Trigonal Cu2Si from first principles

This crystal was derived from Li2Si (R-3m) by replacing Li by Cu.

How was it computed?
Structure relaxed by r2SCAN in a DFT program. Relaxed separately: the hybrid HSE06.

Computing times, on virtual CPUs of a shared AMD EPYC server
Method | k-points | One run
r2SCAN | 11×11×11 | 42 s on 1 CPU
r2SCAN+rVV10 | 11×11×11 | 33 s on 1 CPU
HISS | 9×9×9 | 28 s on 8 CPUs
HSE06 | 9×9×9 | 27 s on 8 CPUs
One run is the wall time to compute the 6-atom cell from scratch, at fixed geometry with those k-points, plus any analysis of its bands, orbitals and charges, which differs between methods.

The plasma energy is the unscreened one, from the bands' slopes on the Fermi surface, which was sampled on a fine grid of its own, and not on the k-mesh. It is not the plasmon's energy, which is shifted by transitions between bands. Among metals that have been measured, Drude fits to optical data mostly come within 10% of such values for simple and noble metals. They are up to about 40% lower for transition metals and their compounds, and lower still for strongly correlated ones. The mean over directions is a root mean square. The resistivity is only the part that phonons cause in a perfect, ordered crystal, by the Boltzmann equation with harmonic phonons and no thermal expansion. In tests, half of 74 compounds measured 1.1 to 2 times r2SCAN's value, or 1.2 to 2.1 times PBEsol's, in part from their defects. A quarter measured more, carbides often several times as much, and a few about a third less than was computed. The mean over directions is the inverse of the mean conductivity, and is near a polycrystal's value. HSE06 tends to make a metal's bands too wide and its moments too large, so a GGA is often nearer to measurement.

What does the calculation predict?
Property | Method and value
Formation energy (eV/atom) | r2SCAN gives 0.041, HSE06 gives 0.046
Volume per atom (Å³) | r2SCAN gives 12.86, HSE06 gives 13.26
Resistivity from phonons at 300 K (mean over directions), in μΩ cm | r2SCAN gives 10.5
Drude plasma energy (mean over directions), in eV | r2SCAN gives 7.22

It has no band gap in r2SCAN, and the states at the Fermi level are mainly Si p and Cu d. It has none in HISS or HSE06 either.

What is known of its stability?
At 0 K, r2SCAN finds no imaginary vibration in a supercell of 384 atoms, though the machine-learned potential MACE-MPA-0 finds it unstable against strain. In r2SCAN it is unstable against its elements.

Where are the atoms?
data_Cu2Si
_symmetry_space_group_name_H-M 'R-3m'
_symmetry_Int_Tables_number 166
_cell_length_a 3.951
_cell_length_b 3.951
_cell_length_c 17.122
_cell_angle_alpha 90
_cell_angle_beta 90
_cell_angle_gamma 120
loop_
_atom_site_label
_atom_site_fract_x
_atom_site_fract_y
_atom_site_fract_z
Cu1 0 0 0.1357
Cu2 0 0 0.287
Si1 0 0 0.4251